Relaxed structures: Si3N4

One point defect at a time was put into Si3N4: N vacancy; Si vacancy (4-fold site); N interstitial. The perfect cell has 28 atoms. Its lattice was held, and the atoms relaxed.

A neutral N interstitial in Si3N4 (Fd-3m), 28-atom cell, spin-polarized, relaxed in PBE (Quantum ESPRESSO):
29
Lattice="3.8937 0 3.8937 3.8937 0 -3.8937 0 7.7874 0" pbc="T T T"
N 4.831 3.017 -2.955
N 2.868 1.033 -2.861
Si 2.945 2.909 -2.901
N 4.384 5.203 -1.282
N 6.71 6.73 -1.063
Si 4.83 6.951 -1.071
N 1.03 1.006 -1.015
Si 2.899 0.992 -0.958
N 2.866 2.84 -0.997
N 0.971 4.827 -0.965
N 4.816 0.971 -0.914
Si 1.004 2.858 -0.934
N 2.931 6.979 -0.943
N 5.233 4.419 -0.636
Si 3.862 3.768 0.131
N 2.987 0.934 0.933
N 6.886 4.813 0.868
Si 0.98 4.959 0.851
N 1.039 6.835 0.94
Si 2.923 6.846 0.943
N 4.801 6.873 0.868
Si 4.875 0.962 1.003
N 4.936 2.78 1.138
N 2.833 4.921 1.062
Si 5.879 5.874 1.901
Si 1.971 1.985 1.97
Si 3.031 4.83 2.891
N 3.083 2.919 3.003
Si 3.867 0.019 3.859
